TlGa3AlP5 (R3m)

This crystal was modelled from InGa3AlP5 (R3m; itself made from GaP by substitution) by replacing In by Tl.

We optimised the atoms and lattice with plane-wave r2SCAN in VASP, keeping the symmetry. We then ran the hybrid PBEsol0 (VASP) on the result. For comparison we relaxed it with PBEsol (VASP).

Computing times, on virtual CPUs of a shared Intel Xeon server
Method | k-points | One run
r2SCAN (VASP) | 9×9×9 | 2.6 min on 6 CPUs
PBEsol (VASP) | 9×9×9 | 3.9 min on 2 CPUs
LAK (VASP) | 9×9×9 | 16 min on 4 CPUs
PBEsol0 (VASP) | 5×5×5 | 22 min on 16 CPUs
One run is the wall time to compute the 10-atom cell from scratch, at fixed geometry with those k-points, plus any analysis of its bands, orbitals and charges, which differs between methods.

Spin-orbit coupling is left out of the properties listed below, though the crystal holds Tl. The formation energy's elemental references include orthorhombic P.

The crystal is trigonal (R3m). Its primitive cell in fractional coordinates:
a, b, c = 3.931, 3.931, 16.297 Å; α, β, γ = 90°, 96.93°, 120°
Al 0.0022 0.0011 0.0032
P 0.9044 0.9522 0.8566
P 0.1095 0.5548 0.6643
P 0.2916 0.1458 0.4374
P 0.4961 0.7481 0.2442
P 0.7 0.35 0.05
Ga 0.2062 0.6031 0.8092
Ga 0.5938 0.7969 0.3907
Ga 0.7979 0.3989 0.1968
Tl 0.3983 0.1992 0.5975

At 0 K, the machine-learned potential PET-MAD-S 1.6 finds no imaginary vibration in a supercell of 40 atoms.

Property | Method and value
Band gap (eV) | r2SCAN gives 0.98, PBEsol0 gives 1.95, PBEsol gives 0.58
Formation energy (eV/atom) | r2SCAN gives −0.392, PBEsol gives −0.280
Volume per atom (Å³) | r2SCAN gives 21.60, PBEsol gives 21.44
Harmonic-mean electron mass (m_e) | r2SCAN gives 0.115, PBEsol gives 0.087

In r2SCAN the gap is direct; the valence edge is mainly P p; the conduction edge is mainly Ga s and P s. The tight-binding model GFN1-xTB disagrees on the volume per atom, giving 23.86 Å³.